Relaxed structures: Na2Pd3Ni3Ge4

A uniaxial stress strained Na2Pd3Ni3Ge4 along [0001]. Positive strain is tensile. The atoms and the rest of the lattice relaxed, so that the only stress is the imposed one.

Na2Pd3Ni3Ge4 (P6/mmm), unstable to distortion according to a learned potential, relaxed in PBE (VASP):
{"group": "P6/mmm", "cell": {"a": 5.559, "c": 7.519}, "sites": [["Ge", "4h", "1/3", "2/3", 0.2352], ["Na", "2e", 0, 0, 0.2417], ["Ni", "3f", 0, 0.5, 0], ["Pd", "3g", 0, 0.5, 0.5]]}

Na2Pd3Ni3Ge4 (P6/mmm), -1% uniaxial strain along [0001], relaxed in PBE (VASP):
{"group": "P6/mmm", "cell": {"a": 5.588, "c": 7.444}, "sites": [["Ge", "4h", "1/3", "2/3", 0.2351], ["Na", "2e", 0, 0, 0.2415], ["Ni", "3f", 0, 0.5, 0], ["Pd", "3g", 0, 0.5, 0.5]]}

Na2Pd3Ni3Ge4 (P6/mmm), -0.5% uniaxial strain along [0001], relaxed in PBE (VASP):
{"group": "P6/mmm", "cell": {"a": 5.573, "c": 7.482}, "sites": [["Ge", "4h", "1/3", "2/3", 0.2352], ["Na", "2e", 0, 0, 0.2417], ["Ni", "3f", 0, 0.5, 0], ["Pd", "3g", 0, 0.5, 0.5]]}

Na2Pd3Ni3Ge4 (P6/mmm), +0.5% uniaxial strain along [0001], relaxed in PBE (VASP):
{"group": "P6/mmm", "cell": {"a": 5.547, "c": 7.557}, "sites": [["Ge", "4h", "1/3", "2/3", 0.2352], ["Na", "2e", 0, 0, 0.2416], ["Ni", "3f", 0, 0.5, 0], ["Pd", "3g", 0, 0.5, 0.5]]}

Na2Pd3Ni3Ge4 (P6/mmm), +1% uniaxial strain along [0001], relaxed in PBE (VASP):
{"group": "P6/mmm", "cell": {"a": 5.535, "c": 7.594}, "sites": [["Ge", "4h", "1/3", "2/3", 0.2353], ["Na", "2e", 0, 0, 0.2415], ["Ni", "3f", 0, 0.5, 0], ["Pd", "3g", 0, 0.5, 0.5]]}

Na2Pd3Ni3Ge4 (P6/mmm), +1% uniaxial strain along [0001], other dimensions held, relaxed in PBE (VASP):
{"group": "P6/mmm", "cell": {"a": 5.559, "c": 7.594}, "sites": [["Ge", "4h", "1/3", "2/3", 0.2353], ["Na", "2e", 0, 0, 0.2419], ["Ni", "3f", 0, 0.5, 0], ["Pd", "3g", 0, 0.5, 0.5]]}
